Relaxed structures: Al7P2AsSb4

In Al7P2AsSb4, one Sb atom in 16 (site 1 of 4) was replaced by Si, Ge or Sn. All runs used one cell of 56 atoms, in which the atoms and the lattice relaxed.

Si substituting for Sb (site 1 of 4) in Al7P2AsSb4 (R3m), 1 in 16, spin-polarized, relaxed in r2SCAN:
{"group": "R3m", "cell": {"a": 8.304, "c": 71.839}, "sites": [["Al", "3a", 0, 0, 0.0758], ["Al", "3a", 0, 0, 0.2082], ["Al", "3a", 0, 0, 0.3582], ["Al", "3a", 0, 0, 0.494], ["Al", "3a", 0, 0, 0.6463], ["Al", "3a", 0, 0, 0.7854], ["Al", "3a", 0, 0, 0.9288], ["Al", "9b", 0.0004, 0.5002, 0.358], ["Al", "9b", 0.0012, 0.5006, 0.7849], ["Al", "9b", 0.0015, 0.5007, 0.9285], ["Al", "9b", 0.0021, 0.501, 0.2112], ["Al", "9b", 0.1668, 0.3335, 0.98], ["Al", "9b", 0.1669, 0.3338, 0.4092], ["Al", "9b", 0.1778, 0.3556, 0.8277], ["As", "3a", 0, 0, 0.3239], ["As", "9b", 0.0004, 0.5002, 0.3237], ["P", "3a", 0, 0, 0.461], ["P", "3a", 0, 0, 0.7522], ["P", "9b", 0, 0.5, 0.7518], ["P", "9b", 0.1672, 0.3344, 0.7946], ["Sb", "3a", 0, 0, 0.0386], ["Sb", "3a", 0, 0, 0.6091], ["Sb", "3a", 0, 0, 0.8919], ["Sb", "9b", 0.0066, 0.5033, 0.8916], ["Sb", "9b", 0.1668, 0.3336, 0.9429], ["Sb", "9b", 0.1668, 0.3337, 0.3721], ["Sb", "9b", 0.1688, 0.3376, 0.5078], ["Si", "3a", 0, 0, 0.1743]]}

Si substituting for Sb (site 1 of 4) in Al7P2AsSb4 (R3m), 1 in 16, spin-polarized, relaxed in PBEsol:
{"group": "R3m", "cell": {"a": 8.279, "c": 71.662}, "sites": [["Al", "3a", 0, 0, 0.0713], ["Al", "3a", 0, 0, 0.2145], ["Al", "3a", 0, 0, 0.3537], ["Al", "3a", 0, 0, 0.506], ["Al", "3a", 0, 0, 0.6417], ["Al", "3a", 0, 0, 0.792], ["Al", "3a", 0, 0, 0.9241], ["Al", "9b", 0.0002, 0.5001, 0.3533], ["Al", "9b", 0.0005, 0.5003, 0.9239], ["Al", "9b", 0.0227, 0.5113, 0.5057], ["Al", "9b", 0.1669, 0.3337, 0.9753], ["Al", "9b", 0.1672, 0.3345, 0.5483], ["Al", "9b", 0.1675, 0.335, 0.4049], ["Al", "9b", 0.1679, 0.3358, 0.1223], ["As", "3a", 0, 0, 0.6761], ["As", "9b", 0.1669, 0.3339, 0.0096], ["P", "3a", 0, 0, 0.2478], ["P", "3a", 0, 0, 0.5391], ["P", "9b", 0, 0.5, 0.2482], ["P", "9b", 0.0009, 0.5004, 0.5389], ["Sb", "3a", 0, 0, 0.1081], ["Sb", "3a", 0, 0, 0.3909], ["Sb", "3a", 0, 0, 0.9612], ["Sb", "9b", 0.0002, 0.5001, 0.3904], ["Sb", "9b", 0.0004, 0.5002, 0.961], ["Sb", "9b", 0.0052, 0.5026, 0.8257], ["Sb", "9b", 0.1704, 0.3407, 0.4418], ["Si", "3a", 0, 0, 0.8259]]}

Ge substituting for Sb (site 1 of 4) in Al7P2AsSb4 (R3m), 1 in 16, spin-polarized, relaxed in r2SCAN:
{"group": "R3m", "cell": {"a": 8.308, "c": 71.847}, "sites": [["Al", "3a", 0, 0, 0.006], ["Al", "3a", 0, 0, 0.1418], ["Al", "3a", 0, 0, 0.2915], ["Al", "3a", 0, 0, 0.4243], ["Al", "3a", 0, 0, 0.5711], ["Al", "3a", 0, 0, 0.7147], ["Al", "3a", 0, 0, 0.8536], ["Al", "9b", 0.0001, 0.5001, 0.8534], ["Al", "9b", 0.0004, 0.5002, 0.4242], ["Al", "9b", 0.0201, 0.5101, 0.0057], ["Al", "9b", 0.1668, 0.3336, 0.4753], ["Al", "9b", 0.1672, 0.3345, 0.0484], ["Al", "9b", 0.1673, 0.3346, 0.9047], ["Al", "9b", 0.1676, 0.3352, 0.6221], ["As", "3a", 0, 0, 0.1761], ["As", "9b", 0.1668, 0.3337, 0.5096], ["Ge", "3a", 0, 0, 0.3256], ["P", "3a", 0, 0, 0.039], ["P", "3a", 0, 0, 0.7479], ["P", "9b", 0.0009, 0.5005, 0.0388], ["P", "9b", 0.1667, 0.3334, 0.0815], ["Sb", "3a", 0, 0, 0.4614], ["Sb", "3a", 0, 0, 0.608], ["Sb", "3a", 0, 0, 0.8908], ["Sb", "9b", 0.0002, 0.5001, 0.8904], ["Sb", "9b", 0.0003, 0.5001, 0.4612], ["Sb", "9b", 0.0037, 0.5019, 0.3255], ["Sb", "9b", 0.1697, 0.3393, 0.9416]]}

Ge substituting for Sb (site 1 of 4) in Al7P2AsSb4 (R3m), 1 in 16, spin-polarized, relaxed in PBEsol:
{"group": "R3m", "cell": {"a": 8.284, "c": 71.669}, "sites": [["Al", "3a", 0, 0, 0.0759], ["Al", "3a", 0, 0, 0.2083], ["Al", "3a", 0, 0, 0.3582], ["Al", "3a", 0, 0, 0.494], ["Al", "3a", 0, 0, 0.6464], ["Al", "3a", 0, 0, 0.7854], ["Al", "3a", 0, 0, 0.9287], ["Al", "9b", 0.0003, 0.5002, 0.3581], ["Al", "9b", 0.001, 0.5005, 0.785], ["Al", "9b", 0.0013, 0.5007, 0.9285], ["Al", "9b", 0.0022, 0.5011, 0.2111], ["Al", "9b", 0.1667, 0.3334, 0.98], ["Al", "9b", 0.1669, 0.3338, 0.4093], ["Al", "9b", 0.1769, 0.3538, 0.8275], ["As", "3a", 0, 0, 0.3239], ["As", "9b", 0.0004, 0.5002, 0.3237], ["Ge", "3a", 0, 0, 0.1743], ["P", "3a", 0, 0, 0.4609], ["P", "3a", 0, 0, 0.7521], ["P", "9b", 0.1667, 0.3334, 0.0851], ["P", "9b", 0.167, 0.334, 0.7944], ["Sb", "3a", 0, 0, 0.0388], ["Sb", "3a", 0, 0, 0.6092], ["Sb", "3a", 0, 0, 0.8919], ["Sb", "9b", 0.0066, 0.5033, 0.8917], ["Sb", "9b", 0.1667, 0.3335, 0.943], ["Sb", "9b", 0.1668, 0.3336, 0.3723], ["Sb", "9b", 0.169, 0.3379, 0.5077]]}

Sn substituting for Sb (site 1 of 4) in Al7P2AsSb4 (R3m), 1 in 16, spin-polarized, relaxed in r2SCAN:
{"group": "R3m", "cell": {"a": 8.331, "c": 72.104}, "sites": [["Al", "3a", 0, 0, 0.071], ["Al", "3a", 0, 0, 0.2158], ["Al", "3a", 0, 0, 0.3531], ["Al", "3a", 0, 0, 0.5062], ["Al", "3a", 0, 0, 0.6422], ["Al", "3a", 0, 0, 0.7882], ["Al", "3a", 0, 0, 0.9245], ["Al", "9b", 0.0001, 0.5, 0.2155], ["Al", "9b", 0.0004, 0.5002, 0.642], ["Al", "9b", 0.0015, 0.5008, 0.0707], ["Al", "9b", 0.0039, 0.5019, 0.5067], ["Al", "9b", 0.1668, 0.3335, 0.258], ["Al", "9b", 0.1668, 0.3336, 0.6867], ["Al", "9b", 0.1671, 0.3341, 0.1217], ["As", "3a", 0, 0, 0.6763], ["As", "9b", 0.0004, 0.5002, 0.6761], ["P", "3a", 0, 0, 0.2487], ["P", "3a", 0, 0, 0.5392], ["P", "9b", 0.0004, 0.5002, 0.2485], ["P", "9b", 0.1673, 0.3347, 0.8729], ["Sb", "3a", 0, 0, 0.1079], ["Sb", "3a", 0, 0, 0.3899], ["Sb", "3a", 0, 0, 0.9614], ["Sb", "9b", 0.0006, 0.5003, 0.1075], ["Sb", "9b", 0.0011, 0.5006, 0.8254], ["Sb", "9b", 0.1668, 0.3336, 0.7237], ["Sb", "9b", 0.1668, 0.3337, 0.2949], ["Sn", "3a", 0, 0, 0.8245]]}

Sn substituting for Sb (site 1 of 4) in Al7P2AsSb4 (R3m), 1 in 16, spin-polarized, relaxed in PBEsol:
{"group": "R3m", "cell": {"a": 8.306, "c": 71.927}, "sites": [["Al", "3a", 0, 0, 0.071], ["Al", "3a", 0, 0, 0.2158], ["Al", "3a", 0, 0, 0.3529], ["Al", "3a", 0, 0, 0.5063], ["Al", "3a", 0, 0, 0.6421], ["Al", "3a", 0, 0, 0.7882], ["Al", "3a", 0, 0, 0.9243], ["Al", "9b", 0.0002, 0.5001, 0.2155], ["Al", "9b", 0.0005, 0.5003, 0.6419], ["Al", "9b", 0.0019, 0.5009, 0.0707], ["Al", "9b", 0.0049, 0.5025, 0.5068], ["Al", "9b", 0.1668, 0.3336, 0.2579], ["Al", "9b", 0.1668, 0.3336, 0.6867], ["Al", "9b", 0.1671, 0.3342, 0.1219], ["As", "3a", 0, 0, 0.6763], ["As", "9b", 0.0006, 0.5003, 0.6761], ["P", "3a", 0, 0, 0.2488], ["P", "3a", 0, 0, 0.5393], ["P", "9b", 0.0004, 0.5002, 0.2485], ["P", "9b", 0.1673, 0.3347, 0.8731], ["Sb", "3a", 0, 0, 0.108], ["Sb", "3a", 0, 0, 0.3898], ["Sb", "3a", 0, 0, 0.9612], ["Sb", "9b", 0.0009, 0.5004, 0.1075], ["Sb", "9b", 0.0018, 0.5009, 0.8255], ["Sb", "9b", 0.1668, 0.3336, 0.7236], ["Sb", "9b", 0.1669, 0.3338, 0.2947], ["Sn", "3a", 0, 0, 0.8244]]}
